Cs5HBr2F2 (C2/m)

Cs5HBr2F2 was derived from Cs5HF4 (C2/m) by replacing 50% of the F by Br in an ordered pattern.

Our DFT code relaxed the cell in r2SCAN, with our DFT code's soft PAW datasets, plane waves to 500 eV, Gaussian smearing of 0.02 eV. That geometry also served for the hybrid HSE06 (VASP) and the hybrid DD-RSH-CAM+SOC (our DFT code). A copy was also relaxed with PBEsol (our DFT code).

Computing times, on virtual CPUs of a shared AMD EPYC server
Method | k-points | One run
r2SCAN (our DFT code) | 6×6×6 | 2.1 min on 1 CPU
PBEsol (our DFT code) | 6×6×6 | 90 s on 1 CPU
r2SCAN-L (VASP) | 6×6×6 | not given
r2SCAN+D3(BJ)-ATM+SOC (our DFT code) | 6×6×6 | 79 s on 4 CPUs
DD-RSH-CAM+SOC (our DFT code) | 4×4×4 | 6.7 min on 8 CPUs
HSE06 (VASP) | 4×4×4 | not given
One run is the wall time to compute the 10-atom cell from scratch, at fixed geometry with those k-points, plus any analysis of its bands, orbitals and charges, which differs between methods. One run of DD-RSH-CAM+SOC (our DFT code) leaves out the run for its permittivity. Semilocal runs correct the energies, forces and stresses of HSE06 (VASP) for a coarse k-mesh, and a single run's time leaves them out.

A machine-learned potential finds that this structure, once disturbed, distorts and gains at least 35 meV per atom. The formation energy's elemental references include the Br2 molecule. DD-RSH-CAM is a range-separated dielectric-dependent hybrid on PBE, with full exact exchange at short range and a share 1/ε∞ at long range. Its range is here the published mean, and isn't fitted. By the cell's electronic permittivity in r2SCAN, 1/ε∞ is 39.7%. The HSE06 k-mesh is coarse, which can put its gap about 0.05 eV off.

Property | Method and value
Band gap (eV) | r2SCAN gives 3.63, HSE06 gives 4.21, PBEsol gives 3.14, DD-RSH-CAM+SOC gives 6.11
Formation energy (eV/atom) | r2SCAN gives −1.995, PBEsol gives −1.823
Volume per atom (Å³) | r2SCAN gives 35.93, PBEsol gives 34.54
Bulk modulus (GPa) | PBEsol gives 13
Harmonic-mean electron mass (m_e) | r2SCAN gives 0.757, PBEsol gives 0.697
Mean electronic permittivity | r2SCAN gives 2.52, PBEsol gives 2.75

In r2SCAN the gap is indirect; the valence edge is mainly H s. The machine-learned potential SevenNet-l3i5 disagrees on the volume per atom, giving 39.49 Å³.

At 0 K, r2SCAN finds a vibration that is very soft or unstable.

Monoclinic, C2/m (No. 12), with a = 15.450 Å, b = 4.607 Å, c = 11.538 Å, β = 118.9°
H 2c (0, 0, 1/2)
Br 4i (0.2136, 0, 0.3047)
F 4i (0.3973, 0, 0.0880)
Cs 2a (0, 0, 0), 4i (0.8122, 0, 0.1673), 4i (0.5702, 0, 0.3817)